Computed properties of ScRhCoSi2 (F222)

This crystal was derived from ScRhCoSi2 (I-4m2) by rearranging the Co and Rh atoms into a pattern of space group F222.

r2SCAN: meta-GGA DFT (VASP), gave the structure
PBEsol: plane-wave DFT (VASP), relaxed for itself
SevenNet-0: machine-learned potential, relaxed for itself
BEEF-vdW: plane-wave DFT (VASP), at the r2SCAN geometry

Computing times, on virtual CPUs of a shared Intel Xeon server
Method | k-points | One run
r2SCAN (VASP) | 7×7×7 | not given
r2SCAN (GPAW) | 7×7×7 | 31 min on 8 CPUs
PBEsol (VASP) | 7×7×7 | not given
BEEF-vdW (VASP) | 7×7×7 | not given
SevenNet-0 | n/a | under 1 s on 1 CPU
One run is the wall time to compute the 15-atom cell from scratch, at fixed geometry with those k-points, plus any analysis of its bands, orbitals and charges, which differs between methods.

The properties listed below are for a state with no moment on Co. BEEF-vdW is a GGA with nonlocal correlation for dispersion forces, fitted with surface chemistry in mind. The density of states is a broadened average over interpolated bands, and can be 20% or more from the value at the Fermi level itself.

Property | Method and value
Formation energy (eV/atom) | r2SCAN gives −0.902, PBEsol gives −0.953, SevenNet-0 gives −0.926
Volume per atom (Å³) | r2SCAN gives 14.44, PBEsol gives 14.25, SevenNet-0 gives 14.74
Bulk modulus (GPa) | SevenNet-0 gives 160
Density of states within 0.4 eV of E_F (states/eV per atom) | r2SCAN gives 0.45, PBEsol gives 0.50, BEEF-vdW gives 0.52

It has no band gap in r2SCAN, and the states at the Fermi level are mainly Co d and Sc d.

At 0 K, SevenNet-0 finds no imaginary vibration in a supercell of 60 atoms.

Orthorhombic, F222 (No. 22), with a = 5.461 Å, b = 9.662 Å, c = 16.425 Å
Si 8f (0, 0.379, 0), 16k (0.016, 0.122, 0.1666)
Sc 4a (0, 0, 0), 8g (0, 0, 0.3333)
Co 8h (1/4, 1/4, 0.0836), 4c (1/4, 1/4, 1/4)
Rh 4d (1/4, 1/4, 3/4), 8h (1/4, 1/4, 0.5827)